Ta3Nb5Si6 (Amm2)

Ta3Nb5Si6 was derived from Nb4Sn3 (I4/mmm) by replacing Sn by Si, then replacing 37.5% of the Nb by Ta in an ordered pattern.

We optimised the atoms and lattice with plane-wave r2SCAN in VASP, keeping the symmetry. For comparison we relaxed it with PBEsol (VASP) and the machine-learned potential SevenNet-l3i5.

Computing times, on virtual CPUs of a shared Intel Xeon server
Method | k-points | One run
r2SCAN (VASP) | 7×7×7 | not given
r2SCAN (GPAW) | 7×7×7 | 11 min on 8 CPUs
PBEsol (VASP) | 7×7×7 | not given
SevenNet-l3i5 | n/a | under 1 s on 1 CPU
One run is the wall time to compute the 14-atom cell from scratch, at fixed geometry with those k-points, plus any analysis of its bands, orbitals and charges, which differs between methods.

The density of states is a broadened average over interpolated bands, and can be 20% or more from the value at the Fermi level itself.

The crystal is orthorhombic, Amm2 (No. 38), with a = 4.796 Å, b = 4.796 Å, c = 19.464 Å. Its sites are Ta 2a (0, 0, 0.1488), 2a (0, 0, 0.4291), 2b (1/2, 0, 0.9291); Nb 2b (1/2, 0, 0.6489), 2b (1/2, 0, 0.3512), 2a (0, 0, 0.8513), 2b (1/2, 0, 0.0706), 2a (0, 0, 0.5706); Si 2a (0, 0, 0.0002), 2b (1/2, 0, 0.4998), 2a (0, 0, 0.2870), 2b (1/2, 0, 0.7872), 2b (1/2, 0, 0.2131), 2a (0, 0, 0.7131).

Property | Method and value
Formation energy (eV/atom) | r2SCAN gives −0.358, PBEsol gives −0.423, SevenNet-l3i5 gives −0.379
Volume per atom (Å³) | r2SCAN gives 15.99, PBEsol gives 15.69, SevenNet-l3i5 gives 16.16
Bulk modulus (GPa) | SevenNet-l3i5 gives 180
Density of states within 0.4 eV of E_F (states/eV per atom) | r2SCAN gives 0.51, PBEsol gives 0.53

It has no band gap in r2SCAN, and the states at the Fermi level are mainly Nb d and Ta d.

At 0 K, SevenNet-l3i5 finds no imaginary vibration in a supercell of 56 atoms.